Relaxed structures: Ta3Nb2TiC6

One point defect at a time was put into Ta3Nb2TiC6: Nb vacancy (site 1 of 2); Ta vacancy (site 2 of 3); C interstitial. The perfect cell has 24 atoms. Its lattice was held, and the atoms relaxed.

Ta3Nb2TiC6 (P1), relaxed in r2SCAN:
24
Lattice="-1.8156 3.1471 5.1359 1.8156 3.1471 -5.1359 -6.3572 -1.5736 -5.1368" pbc="T T T"
Nb -5.451 0 -7.695
Ta -2.736 1.574 -7.706
Nb -5.451 3.148 -7.695
C -4.509 1.573 -6.399
C -1.829 3.147 -6.414
Ti -3.637 0 -5.141
Nb -6.333 1.574 -5.141
Ta -0.922 1.573 -5.133
Ti -3.637 3.147 -5.141
C -5.416 0 -3.854
C -2.734 1.574 -3.863
C -5.416 3.147 -3.854
C -0.019 3.147 -3.858
Ta -4.551 1.574 -2.57
Ta -1.816 3.147 -2.573
C -6.325 1.573 -1.263
C -0.93 1.574 -1.292
C -3.644 3.147 -1.278
C -0.93 4.721 -1.292
Nb -8.148 1.574 -0.006
Ta -2.737 1.573 0.003
C -4.55 1.574 1.272
C -1.835 3.147 1.278
Ta -3.631 3.147 2.563

Ta3Nb2TiC6 (started in P1), relaxed in PBEsol (doubtful: it relaxed to a cell whose proportions differ from the given one's by over 8%):
{"group": "Cm", "cell": {"a": 16.243, "b": 3.128, "c": 5.414, "beta": 109.47}, "sites": [["C", "2a", 0.0842, 0, 0.4177], ["C", "2a", 0.0845, 0.5, 0.9176], ["C", "2a", 0.2508, 0, 0.2531], ["C", "2a", 0.2512, 0.5, 0.7492], ["C", "2a", 0.4143, 0.5, 0.5833], ["C", "2a", 0.4149, 0, 0.0788], ["Nb", "2a", 0.4988, 0.5, 0.9969], ["Nb", "2a", 0.4996, 0, 0.5012], ["Ta", "2a", 0.1669, 0, 0.8325], ["Ta", "2a", 0.1674, 0.5, 0.3354], ["Ta", "2a", 0.3339, 0.5, 0.1675], ["Ti", "2a", 0.3337, 0, 0.6666]]}

A neutral Nb vacancy (site 1 of 2) in Ta3Nb2TiC6 (P1), 24-atom cell, relaxed in r2SCAN:
23
Lattice="-1.8156 3.1471 5.1359 1.8156 3.1471 -5.1359 -6.3572 -1.5736 -5.1368" pbc="T T T"
Ta -2.795 1.57 -7.771
Nb -5.448 3.154 -7.687
C -4.516 1.574 -6.399
C -1.817 3.144 -6.414
Ti -3.711 3.175 -5.156
Nb -6.331 1.571 -5.118
Ta -0.881 1.599 -5.141
C -2.726 1.567 -3.868
C -5.404 0.032 -3.825
C -5.412 3.115 -3.827
C -0.059 3.148 -3.832
Nb -7.264 3.137 -2.552
Ta -1.874 3.159 -2.605
Ta -4.5 1.562 -2.547
C -6.286 1.572 -1.302
C -0.944 1.603 -1.316
C -3.644 3.153 -1.271
C -0.95 4.691 -1.319
Ta -2.665 1.551 0.012
Ti -5.483 3.121 -0.007
C -4.555 1.578 1.268
C -1.826 3.148 1.284
Ta -3.573 3.151 2.616

A neutral Nb vacancy (site 1 of 2) in Ta3Nb2TiC6 (P1), 24-atom cell, relaxed in PBEsol (doubtful: it relaxed to a cell whose proportions differ from the given one's by over 8%):
23
Lattice="-1.8049 3.1283 5.1047 1.8049 3.1283 -5.1047 -6.3167 -1.5641 -5.1045" pbc="T T T"
Ta -2.766 1.561 -7.714
Nb -5.41 3.135 -7.64
C -4.487 1.564 -6.356
C -1.812 3.125 -6.374
Nb -6.293 1.563 -5.089
Ta -0.879 1.586 -5.108
Ti -3.675 3.15 -5.12
C -5.38 0.024 -3.812
C -2.714 1.559 -3.848
C -5.385 3.104 -3.813
C -0.041 3.128 -3.81
Ta -1.857 3.138 -2.585
Ta -4.476 1.555 -2.534
Nb -7.215 3.12 -2.536
C -6.261 1.564 -1.284
C -0.928 1.587 -1.301
C -3.625 3.134 -1.262
C -0.932 4.67 -1.301
Ta -2.659 1.545 0.011
Ti -5.445 3.107 -0.006
C -4.527 1.568 1.258
C -1.81 3.129 1.278
Ta -3.561 3.131 2.591

A neutral Ta vacancy (site 2 of 3) in Ta3Nb2TiC6 (P1), 24-atom cell, relaxed in r2SCAN:
23
Lattice="-1.8156 3.1471 5.1359 1.8156 3.1471 -5.1359 -6.3572 -1.5736 -5.1368" pbc="T T T"
C -4.534 1.575 -6.416
C -1.823 3.147 -6.409
Ti -3.674 0.013 -5.158
Ta -0.932 1.575 -5.124
Ti -3.577 3.148 -5.09
Nb -6.259 4.708 -5.105
C -2.765 1.525 -3.901
C 0.027 3.147 -3.882
C -5.424 0.003 -3.844
C -5.407 3.144 -3.848
Ta -1.814 0.004 -2.571
Ta -4.504 1.599 -2.581
Nb 0.835 1.599 -2.565
Ta -4.457 4.693 -2.57
Nb 0.864 4.69 -2.564
C -0.905 1.54 -1.264
C -6.332 1.57 -1.278
C -0.899 4.757 -1.26
C -3.695 3.148 -1.246
Nb -0.044 3.145 -0.052
Ta -2.746 1.576 0.007
C -4.573 1.621 1.241
C -1.845 3.147 1.278

A neutral Ta vacancy (site 2 of 3) in Ta3Nb2TiC6 (P1), 24-atom cell, relaxed in PBEsol (doubtful: it relaxed to a cell whose proportions differ from the given one's by over 8%):
23
Lattice="-1.8049 3.1283 5.1047 1.8049 3.1283 -5.1047 -6.3167 -1.5641 -5.1045" pbc="T T T"
C -4.499 1.565 -6.37
C -1.814 3.129 -6.368
Ti -3.652 0.01 -5.125
Ta -0.925 1.564 -5.094
Ti -3.565 3.129 -5.066
Nb -6.232 4.682 -5.077
C -2.742 1.523 -3.873
C -5.389 0.003 -3.825
C -5.378 3.126 -3.83
C 0.02 3.128 -3.849
Ta -1.805 0.002 -2.557
Ta -4.48 1.587 -2.563
Nb 0.847 1.585 -2.55
Ta -4.444 4.668 -2.553
Nb 0.87 4.669 -2.548
C -0.902 1.539 -1.263
C -6.291 1.562 -1.263
C -0.898 4.72 -1.26
C -3.662 3.128 -1.241
Ta -2.727 1.566 0.007
Nb -0.033 3.128 -0.042
C -4.542 1.604 1.236
C -1.826 3.128 1.273

A neutral C interstitial in Ta3Nb2TiC6 (P1), 24-atom cell, relaxed in r2SCAN:
25
Lattice="-1.8156 3.1471 5.1359 1.8156 3.1471 -5.1359 -6.3572 -1.5736 -5.1368" pbc="T T T"
Nb -5.422 3.125 -7.717
C -4.47 1.527 -6.414
C -1.864 3.006 -6.274
Ti -3.903 3.202 -5.204
Nb -6.265 1.467 -5.147
C -2.047 2.722 -4.816
C -2.67 1.618 -4.036
C -5.354 -0.033 -3.848
C -5.42 3.1 -3.84
C 0.159 3.072 -3.842
Ta -4.492 1.557 -2.562
Nb -7.167 3.111 -2.559
Ta -1.722 3.108 -2.646
Ta -4.506 4.69 -2.605
C -0.904 1.535 -1.317
C -6.311 1.571 -1.303
C -3.56 3.064 -1.308
C -0.828 4.657 -1.338
Ta -2.48 4.427 -0.088
Ta -2.706 1.486 0.048
Nb -8.142 1.581 0.008
Ti -5.401 3.081 -0.004
C -4.573 1.673 1.316
C -1.759 3.047 1.289
Ta -3.561 3.122 2.566

A neutral C interstitial in Ta3Nb2TiC6 (P1), 24-atom cell, relaxed in PBEsol (doubtful: it relaxed to a cell whose proportions differ from the given one's by over 8%):
25
Lattice="-1.8049 3.1283 5.1047 1.8049 3.1283 -5.1047 -6.3167 -1.5641 -5.1045" pbc="T T T"
Nb -5.374 3.097 -7.671
C -4.44 1.515 -6.373
C -1.854 2.993 -6.23
Ti -3.881 3.182 -5.173
Nb -6.229 1.467 -5.114
C -2.032 2.727 -4.775
C -2.653 1.616 -4.012
C -5.322 -0.039 -3.831
C -5.392 3.079 -3.819
C 0.147 3.053 -3.822
Ta -1.715 3.09 -2.605
Ta -4.474 4.648 -2.582
Ta -4.463 1.541 -2.548
Nb -7.132 3.085 -2.544
C -0.889 1.524 -1.305
C -6.273 1.56 -1.295
C -3.547 3.05 -1.296
C -0.812 4.633 -1.329
Ta -2.463 4.414 -0.08
Ta -2.678 1.497 0.036
Nb -8.089 1.563 -0.002
Ti -5.368 3.063 -0.011
C -4.543 1.645 1.295
C -1.741 3.03 1.29
Ta -3.546 3.098 2.546
